Relaxed structures: Hf3SnO8

Hydrostatic pressure was applied to Hf3SnO8. The atoms and the lattice relaxed at each pressure.

Hf3SnO8 (P-43m), at 2.5 GPa, relaxed in LDA (VASP):
{"group": "P-43m", "cell": {"a": 5.018}, "sites": [["Hf", "3d", 0, 0, 0.5], ["O", "4e", 0.2136, 0.2136, 0.7864], ["O", "4e", 0.274, 0.274, 0.274], ["Sn", "1b", 0.5, 0.5, 0.5]]}

Hf3SnO8 (P-43m), at 5 GPa, relaxed in LDA (VASP):
{"group": "P-43m", "cell": {"a": 5.002}, "sites": [["Hf", "3d", 0, 0, 0.5], ["O", "4e", 0.2142, 0.2142, 0.7858], ["O", "4e", 0.2737, 0.2737, 0.2737], ["Sn", "1b", 0.5, 0.5, 0.5]]}

Hf3SnO8 (P-43m), at 10 GPa, relaxed in LDA (VASP):
{"group": "P-43m", "cell": {"a": 4.973}, "sites": [["Hf", "3d", 0, 0, 0.5], ["O", "4e", 0.2154, 0.2154, 0.7846], ["O", "4e", 0.2731, 0.2731, 0.2731], ["Sn", "1b", 0.5, 0.5, 0.5]]}
